SrAuZn2Sn (Imm2)

The starting structure is a calculated one from the Alexandria database (agm005003881).

r2SCAN: meta-GGA DFT, gave the structure
HSE06: hybrid DFT, relaxed for itself

Computing times, on virtual CPUs of a shared AMD EPYC server
Method | k-points | One run
r2SCAN | 10×10×10 | 1.8 min on 1 CPU
r2SCAN+rVV10+SOC | 10×10×10 | 2.2 min on 2 CPUs
HSE06 | 8×8×8 | 81 s on 6 CPUs
One run is the wall time to compute the 5-atom cell from scratch, at fixed geometry with those k-points, plus any analysis of its bands, orbitals and charges, which differs between methods.

The plasma energy is the unscreened one, from the bands' slopes on the Fermi surface, which was sampled on a fine grid of its own, and not on the k-mesh. It is not the plasmon's energy, which is shifted by transitions between bands. Among metals that have been measured, Drude fits to optical data mostly come within 10% of such values for simple and noble metals. They are up to about 40% lower for transition metals and their compounds, and lower still for strongly correlated ones. The mean over directions is a root mean square. Spin-orbit coupling can matter with Au: in tests on metals with 5d elements, it lowered the plasma energy by 5% typically and 17% at most. The resistivity is only the part that phonons cause in a perfect, ordered crystal, by the Boltzmann equation with harmonic phonons and no thermal expansion. In tests, half of 74 compounds measured 1.1 to 2 times r2SCAN's value, or 1.2 to 2.1 times PBEsol's, in part from their defects. A quarter measured more, carbides often several times as much, and a few about a third less than was computed. Spin-orbit coupling is left out, and can matter with Au: in tests with Ta, W, Re, Ir and Pt, leaving it out put the resistivity 4 to 36% low. The mean over directions is the inverse of the mean conductivity, and is near a polycrystal's value. HSE06 tends to make a metal's bands too wide and its moments too large, so a GGA is often nearer to measurement.

The crystal is orthorhombic, Imm2 (No. 44), with a = 4.370 Å, b = 4.437 Å, c = 11.529 Å. Its sites are Zn 2a (0, 0, 0.3861), 2b (0, 1/2, 0.2512); Sr 2a (0, 0, 0.9998); Sn 2b (1/2, 0, 0.2510); Au 2a (0, 0, 0.6075).

At 0 K, r2SCAN finds no imaginary vibration in a supercell of 135 atoms.

Method | Formation energy (eV/atom) | Volume per atom (Å³) | Resistivity from phonons at 300 K (mean over directions), in μΩ cm | Drude plasma energy (mean over directions), in eV
r2SCAN | −0.464 | 22.35 | 23.9 | 5.53
HSE06 | −0.431 | 22.85 | n/a | n/a

It has no band gap in r2SCAN. It has none in HSE06 either.